Relaxed structures: CsNO3

Biaxial strain was applied to CsNO3 in the (100) plane. Positive strain is tensile. The atoms and the rest of the lattice relaxed, so that the only stress is the imposed one.

CsNO3 (Pmmn), relaxed in r2SCAN (our DFT code):
{"group": "Pmmn", "origin": 2, "cell": {"a": 5.59, "b": 6.172, "c": 5.086}, "sites": [["Cs", "2a", 0.25, 0.25, 0.9011], ["N", "2b", 0.25, 0.75, 0.5081], ["O", "2b", 0.25, 0.75, 0.7552], ["O", "4e", 0.25, 0.5741, 0.3848]]}

CsNO3 (Pmmn), relaxed in PBEsol (our DFT code):
{"group": "Pmmn", "origin": 2, "cell": {"a": 5.587, "b": 6.115, "c": 5.066}, "sites": [["Cs", "2a", 0.25, 0.25, 0.899], ["N", "2b", 0.25, 0.75, 0.5109], ["O", "2b", 0.25, 0.75, 0.7597], ["O", "4e", 0.25, 0.572, 0.387]]}

CsNO3 (Pmmn), relaxed in SOGGA (VASP):
{"group": "Pmmn", "origin": 2, "cell": {"a": 5.551, "b": 6.102, "c": 5.064}, "sites": [["Cs", "2a", 0.25, 0.25, 0.8992], ["N", "2b", 0.25, 0.75, 0.5105], ["O", "2b", 0.25, 0.75, 0.7605], ["O", "4e", 0.25, 0.5708, 0.386]]}

CsNO3 (Pmmn), relaxed in r2SCAN+D3(BJ) (our DFT code):
{"group": "Pmmn", "origin": 2, "cell": {"a": 5.52, "b": 6.131, "c": 5.069}, "sites": [["Cs", "2a", 0.25, 0.25, 0.9026], ["N", "2b", 0.25, 0.75, 0.5083], ["O", "2b", 0.25, 0.75, 0.7561], ["O", "4e", 0.25, 0.573, 0.3846]]}

CsNO3 (Pmmn), -1% biaxial strain in the (100) plane, relaxed in r2SCAN (our DFT code):
{"group": "Pmmn", "origin": 2, "cell": {"a": 5.631, "b": 6.11, "c": 5.035}, "sites": [["Cs", "2a", 0.25, 0.25, 0.9012], ["N", "2b", 0.25, 0.75, 0.508], ["O", "2b", 0.25, 0.75, 0.7575], ["O", "4e", 0.25, 0.5723, 0.3836]]}

CsNO3 (Pmmn), -1% biaxial strain in the (100) plane, relaxed in PBEsol (our DFT code):
{"group": "Pmmn", "origin": 2, "cell": {"a": 5.631, "b": 6.054, "c": 5.015}, "sites": [["Cs", "2a", 0.25, 0.25, 0.8999], ["N", "2b", 0.25, 0.75, 0.5105], ["O", "2b", 0.25, 0.75, 0.7617], ["O", "4e", 0.25, 0.5702, 0.3855]]}

CsNO3 (Pmmn), -1% biaxial strain in the (100) plane, relaxed in SOGGA (VASP):
{"group": "Pmmn", "origin": 2, "cell": {"a": 5.592, "b": 6.042, "c": 5.013}, "sites": [["Cs", "2a", 0.25, 0.25, 0.8999], ["N", "2b", 0.25, 0.75, 0.5103], ["O", "2b", 0.25, 0.75, 0.7627], ["O", "4e", 0.25, 0.569, 0.3846]]}

CsNO3 (Pmmn), +1% biaxial strain in the (100) plane, relaxed in r2SCAN (our DFT code):
{"group": "Pmmn", "origin": 2, "cell": {"a": 5.552, "b": 6.234, "c": 5.137}, "sites": [["Cs", "2a", 0.25, 0.25, 0.9006], ["N", "2b", 0.25, 0.75, 0.5083], ["O", "2b", 0.25, 0.75, 0.7531], ["O", "4e", 0.25, 0.5758, 0.3862]]}

CsNO3 (Pmmn), +1% biaxial strain in the (100) plane, relaxed in PBEsol (our DFT code):
{"group": "Pmmn", "origin": 2, "cell": {"a": 5.545, "b": 6.176, "c": 5.116}, "sites": [["Cs", "2a", 0.25, 0.25, 0.8976], ["N", "2b", 0.25, 0.75, 0.5117], ["O", "2b", 0.25, 0.75, 0.7581], ["O", "4e", 0.25, 0.5737, 0.389]]}

CsNO3 (Pmmn), +1% biaxial strain in the (100) plane, relaxed in SOGGA (VASP):
{"group": "Pmmn", "origin": 2, "cell": {"a": 5.511, "b": 6.164, "c": 5.114}, "sites": [["Cs", "2a", 0.25, 0.25, 0.898], ["N", "2b", 0.25, 0.75, 0.5113], ["O", "2b", 0.25, 0.75, 0.7589], ["O", "4e", 0.25, 0.5726, 0.388]]}

CsNO3 (Pmmn), +2% biaxial strain in the (100) plane, relaxed in r2SCAN (our DFT code):
{"group": "Pmmn", "origin": 2, "cell": {"a": 5.514, "b": 6.296, "c": 5.187}, "sites": [["Cs", "2a", 0.25, 0.25, 0.8994], ["N", "2b", 0.25, 0.75, 0.5088], ["O", "2b", 0.25, 0.75, 0.7513], ["O", "4e", 0.25, 0.5775, 0.3879]]}

CsNO3 (Pmmn), +2% biaxial strain in the (100) plane, relaxed in PBEsol (our DFT code):
{"group": "Pmmn", "origin": 2, "cell": {"a": 5.504, "b": 6.237, "c": 5.167}, "sites": [["Cs", "2a", 0.25, 0.25, 0.8953], ["N", "2b", 0.25, 0.75, 0.513], ["O", "2b", 0.25, 0.75, 0.7571], ["O", "4e", 0.25, 0.5754, 0.3915]]}

CsNO3 (Pmmn), +2% biaxial strain in the (100) plane, relaxed in SOGGA (VASP):
{"group": "Pmmn", "origin": 2, "cell": {"a": 5.472, "b": 6.225, "c": 5.165}, "sites": [["Cs", "2a", 0.25, 0.25, 0.8962], ["N", "2b", 0.25, 0.75, 0.5123], ["O", "2b", 0.25, 0.75, 0.7575], ["O", "4e", 0.25, 0.5743, 0.39]]}

CsNO3 (Pmmn), +2% biaxial strain in the (100) plane, relaxed in r2SCAN+D3(BJ) (our DFT code):
{"group": "Pmmn", "origin": 2, "cell": {"a": 5.445, "b": 6.254, "c": 5.17}, "sites": [["Cs", "2a", 0.25, 0.25, 0.9021], ["N", "2b", 0.25, 0.75, 0.5086], ["O", "2b", 0.25, 0.75, 0.7518], ["O", "4e", 0.25, 0.5764, 0.3873]]}

CsNO3 (Pmmn), +2% biaxial strain in the (100) plane, other dimensions held, relaxed in r2SCAN (our DFT code):
{"group": "Pmmn", "origin": 2, "cell": {"a": 5.591, "b": 6.296, "c": 5.187}, "sites": [["Cs", "2a", 0.25, 0.25, 0.8982], ["N", "2b", 0.25, 0.75, 0.5085], ["O", "2b", 0.25, 0.75, 0.751], ["O", "4e", 0.25, 0.5774, 0.3876]]}

CsNO3 (Pmmn), +2% biaxial strain in the (100) plane, other dimensions held, relaxed in PBEsol (our DFT code):
{"group": "Pmmn", "origin": 2, "cell": {"a": 5.587, "b": 6.237, "c": 5.167}, "sites": [["Cs", "2a", 0.25, 0.25, 0.8936], ["N", "2b", 0.25, 0.75, 0.5129], ["O", "2b", 0.25, 0.75, 0.757], ["O", "4e", 0.25, 0.5754, 0.3913]]}

CsNO3 (Pmmn), +2% biaxial strain in the (100) plane, other dimensions held, relaxed in SOGGA (VASP):
{"group": "Pmmn", "origin": 2, "cell": {"a": 5.551, "b": 6.225, "c": 5.165}, "sites": [["Cs", "2a", 0.25, 0.25, 0.8946], ["N", "2b", 0.25, 0.75, 0.5122], ["O", "2b", 0.25, 0.75, 0.7575], ["O", "4e", 0.25, 0.5743, 0.39]]}
